Ti2Zr2O (P4/mmm)

Ti2Zr2O was derived from Hf2Zr2O (P4/mmm) by replacing Hf by Ti.

Method
The geometry is from r2SCAN (VASP, 520 eV cutoff) under symmetry constraints. Single-point runs followed with the hybrid HSE06 (VASP). Values from PBEsol (VASP) and the machine-learned potential SevenNet-0 follow a separate relaxation.

Computing times, on virtual CPUs of a shared Intel Xeon server
Method | k-points | One run
r2SCAN (VASP) | 8×8×8 | not given
PBEsol (VASP) | 8×8×8 | not given
SCAN (VASP) | 8×8×8 | not given
HSE06 (VASP) | 8×8×8 | not given
SevenNet-0 | n/a | under 1 s on 1 CPU
PBEsol+DMFT (w2dynamics) | 12×10×10 | 8.3 min on 8 CPUs
One run is the wall time to compute the 5-atom cell from scratch, at fixed geometry with those k-points, plus any analysis of its bands, orbitals and charges, which differs between methods. HSE06 (VASP) takes its exact exchange from every second k-point along each axis. DMFT's k-points and times are for primitive cells, which can have fewer atoms, and one run covers its bands and all the iterations of its loop.

HSE06 tends to make a metal's bands too wide and its moments too large, so a GGA is often nearer to measurement. The density of states is a broadened average over interpolated bands, and can be 20% or more from the value at the Fermi level itself.

Structure
data_Ti2Zr2O
_symmetry_space_group_name_H-M 'P4/mmm'
_symmetry_Int_Tables_number 123
_cell_length_a 4.52
_cell_length_b 4.52
_cell_length_c 4.084
_cell_angle_alpha 90
_cell_angle_beta 90
_cell_angle_gamma 90
loop_
_atom_site_label
_atom_site_fract_x
_atom_site_fract_y
_atom_site_fract_z
O1 0 0 0.5
Zr1 0 0.5 0.5
Ti1 0 0 0
Ti2 0.5 0.5 0

Properties
Property | Method and value
Formation energy (eV/atom) | r2SCAN gives −1.194, PBEsol gives −1.171, SevenNet-0 gives −1.126
Volume per atom (Å³) | r2SCAN gives 16.69, PBEsol gives 16.15, SevenNet-0 gives 16.75
Bulk modulus (GPa) | r2SCAN gives 143, PBEsol gives 148, SevenNet-0 gives 154
Density of states at E_F (states/eV per atom) | r2SCAN gives 1.00, HSE06 gives 0.58, PBEsol gives 1.10
Shear modulus (GPa) | r2SCAN gives 73, PBEsol gives 70, SevenNet-0 gives 53
Debye temperature from elasticity (K) | r2SCAN gives 459, PBEsol gives 449, SevenNet-0 gives 393
Highest phonon at Γ (cm⁻¹) | PBEsol gives 613, SevenNet-0 gives 469

It has no band gap in r2SCAN, and the states at the Fermi level are mainly Ti d and Zr d. It has none in HSE06 either. Dynamical mean-field theory (PBEsol+DMFT in w2dynamics; U = 4.6 eV and J = 0.57 eV on Ti d; a static U of 8 eV on O p) describes the paramagnet at 600 K. Such results depend on U and J, and some true Mott insulators stay metals. The paramagnet is a Fermi liquid. It has a mass enhancement of 1.2 and no large unscreened d moment.

Stability
At 0 K, PBEsol finds no imaginary vibration at the zone centre.